Relaxed structures: ScBiFe2O6

In ScBiFe2O6, the spins of the Fe atoms were started parallel, alternating in sign from one plane of Fe to the next, or absent. Indices refer to the conventional cell of the ordered crystal (R3). The atoms, the lattice and the sizes of the moments relaxed in each state.

ScBiFe2O6 (R3), spins ferromagnetic, relaxed in LDA (VASP):
{"group": "R3", "cell": {"a": 5.232, "c": 13.382}, "sites": [["Bi", "3a", 0, 0, 0.0129], ["Fe", "3a", 0, 0, 0.2805], ["Fe", "3a", 0, 0, 0.7891], ["O", "9b", 0.0076, 0.4346, 0.0476], ["O", "9b", 0.0193, 0.6264, 0.5419], ["Sc", "3a", 0, 0, 0.4951]]}

ScBiFe2O6 (R3), spins alternating (0001) planes, relaxed in LDA (VASP):
{"group": "R3", "cell": {"a": 5.295, "c": 13.476}, "sites": [["Bi", "3a", 0, 0, 0.0085], ["Fe", "3a", 0, 0, 0.2763], ["Fe", "3a", 0, 0, 0.7822], ["O", "9b", 0.0169, 0.6337, 0.5466], ["O", "9b", 0.0197, 0.4335, 0.0486], ["Sc", "3a", 0, 0, 0.4936]]}

ScBiFe2O6 (R3), no spin, relaxed in LDA (VASP):
{"group": "R3", "cell": {"a": 5.224, "c": 12.689}, "sites": [["Bi", "3a", 0, 0, 0.0179], ["Fe", "3a", 0, 0, 0.2806], ["Fe", "3a", 0, 0, 0.7845], ["O", "9b", 0.0141, 0.6176, 0.5422], ["O", "9b", 0.0193, 0.4352, 0.0447], ["Sc", "3a", 0, 0, 0.5024]]}
